Relaxed structures: La2Cu4GeSb3

In La2Cu4GeSb3, a fraction x of the Sb atoms was replaced by P. Every composition used one cell of 20 atoms with 6 of these sites, and the atoms and the lattice relaxed.

La2Cu4GeSb3 (P-4m2), relaxed in HSE06:
{"group": "P-4m2", "cell": {"a": 4.466, "c": 10.571}, "sites": [["Cu", "1a", 0, 0, 0], ["Cu", "1b", 0.5, 0.5, 0], ["Cu", "2g", 0, 0.5, 0.3765], ["Ge", "1c", 0.5, 0.5, 0.5], ["La", "2g", 0, 0.5, 0.7448], ["Sb", "1d", 0, 0, 0.5], ["Sb", "2g", 0, 0.5, 0.1364]]}

La4Cu8Ge2Sb5P (I-42m), relaxed in PBEsol:
{"group": "I-42m", "cell": {"a": 6.235, "c": 20.193}, "sites": [["Cu", "4d", 0, 0.5, 0.25], ["Cu", "4e", 0, 0, 0.2504], ["Cu", "8i", 0.2294, 0.2294, 0.0553], ["Ge", "4c", 0, 0.5, 0], ["La", "8i", 0.2474, 0.2474, 0.879], ["P", "2a", 0, 0, 0], ["Sb", "2b", 0, 0, 0.5], ["Sb", "8i", 0.2498, 0.2498, 0.1809]]}

La4Cu8Ge2Sb5P (I-42m), relaxed in HSE06:
{"group": "I-42m", "cell": {"a": 6.265, "c": 20.845}, "sites": [["Cu", "4d", 0, 0.5, 0.25], ["Cu", "4e", 0, 0, 0.2506], ["Cu", "8i", 0.2292, 0.2292, 0.0566], ["Ge", "4c", 0, 0.5, 0], ["La", "8i", 0.2484, 0.2484, 0.8807], ["P", "2a", 0, 0, 0], ["Sb", "2b", 0, 0, 0.5], ["Sb", "8i", 0.2493, 0.2493, 0.1796]]}

La2Cu4GeSbP2 (I212121), relaxed in PBEsol:
{"group": "I2_12_12_1", "cell": {"a": 6.017, "b": 6.056, "c": 19.449}, "sites": [["Cu", "4b", 0.25, 0.0439, 0], ["Cu", "4b", 0.25, 0.4563, 0], ["Cu", "4c", 0, 0.25, 0.1875], ["Cu", "4c", 0, 0.25, 0.6956], ["Ge", "4a", 0.2409, 0, 0.25], ["La", "4c", 0, 0.25, 0.375], ["La", "4c", 0, 0.25, 0.868], ["P", "4a", 0.2433, 0.5, 0.25], ["P", "4c", 0, 0.25, 0.07], ["Sb", "4c", 0, 0.25, 0.5637]]}

La2Cu4GeSbP2 (I212121), relaxed in HSE06:
{"group": "I2_12_12_1", "cell": {"a": 6.062, "b": 6.093, "c": 19.991}, "sites": [["Cu", "4b", 0.25, 0.0414, 0], ["Cu", "4b", 0.25, 0.4585, 0], ["Cu", "4c", 0, 0.25, 0.1862], ["Cu", "4c", 0, 0.25, 0.6953], ["Ge", "4a", 0.2386, 0, 0.25], ["La", "4c", 0, 0.25, 0.3742], ["La", "4c", 0, 0.25, 0.8666], ["P", "4a", 0.2395, 0.5, 0.25], ["P", "4c", 0, 0.25, 0.0707], ["Sb", "4c", 0, 0.25, 0.5657]]}

La4Cu8Ge2SbP5 (Fmm2), relaxed in PBEsol:
{"group": "Fmm2", "cell": {"a": 8.393, "b": 8.41, "c": 19.367}, "sites": [["Cu", "4a", 0, 0, 0.0626], ["Cu", "4a", 0, 0, 0.5558], ["Cu", "8b", 0.25, 0.25, 0.4358], ["Cu", "8c", 0, 0.2239, 0.2542], ["Cu", "8d", 0.2241, 0, 0.2542], ["Ge", "8c", 0, 0.2452, 0.9986], ["La", "4a", 0, 0, 0.3806], ["La", "4a", 0, 0, 0.8703], ["La", "8b", 0.25, 0.25, 0.1226], ["P", "4a", 0, 0, 0.1802], ["P", "8b", 0.25, 0.25, 0.3169], ["P", "8d", 0.246, 0, 0.9986], ["Sb", "4a", 0, 0, 0.6886]]}

La4Cu8Ge2SbP5 (Fmm2), relaxed in HSE06:
{"group": "Fmm2", "cell": {"a": 8.482, "b": 8.482, "c": 19.796}, "sites": [["Cu", "4a", 0, 0, 0.4362], ["Cu", "4a", 0, 0, 0.9445], ["Cu", "8b", 0.25, 0.25, 0.0641], ["Cu", "8c", 0, 0.226, 0.2462], ["Cu", "8d", 0.226, 0, 0.2461], ["Ge", "8d", 0.2439, 0, 0.5015], ["La", "4a", 0, 0, 0.1182], ["La", "4a", 0, 0, 0.629], ["La", "8b", 0.25, 0.25, 0.3789], ["P", "4a", 0, 0, 0.3198], ["P", "8b", 0.25, 0.25, 0.1815], ["P", "8c", 0, 0.244, 0.5012], ["Sb", "4a", 0, 0, 0.8133]]}

La2Cu4GeP3 (P-4m2), relaxed in r2SCAN:
{"group": "P-4m2", "cell": {"a": 4.197, "c": 9.653}, "sites": [["Cu", "1a", 0, 0, 0], ["Cu", "1b", 0.5, 0.5, 0], ["Cu", "2g", 0, 0.5, 0.3724], ["Ge", "1c", 0.5, 0.5, 0.5], ["La", "2g", 0, 0.5, 0.7515], ["P", "1d", 0, 0, 0.5], ["P", "2g", 0, 0.5, 0.1312]]}

La2Cu4GeP3 (P-4m2), relaxed in PBEsol:
{"group": "P-4m2", "cell": {"a": 4.144, "c": 9.575}, "sites": [["Cu", "1a", 0, 0, 0], ["Cu", "1b", 0.5, 0.5, 0], ["Cu", "2g", 0, 0.5, 0.3707], ["Ge", "1c", 0.5, 0.5, 0.5], ["La", "2g", 0, 0.5, 0.7525], ["P", "1d", 0, 0, 0.5], ["P", "2g", 0, 0.5, 0.1305]]}

La2Cu4GeP3 (P-4m2), relaxed in HSE06:
{"group": "P-4m2", "cell": {"a": 4.185, "c": 9.775}, "sites": [["Cu", "1a", 0, 0, 0], ["Cu", "1b", 0.5, 0.5, 0], ["Cu", "2g", 0, 0.5, 0.3709], ["Ge", "1c", 0.5, 0.5, 0.5], ["La", "2g", 0, 0.5, 0.7502], ["P", "1d", 0, 0, 0.5], ["P", "2g", 0, 0.5, 0.1332]]}
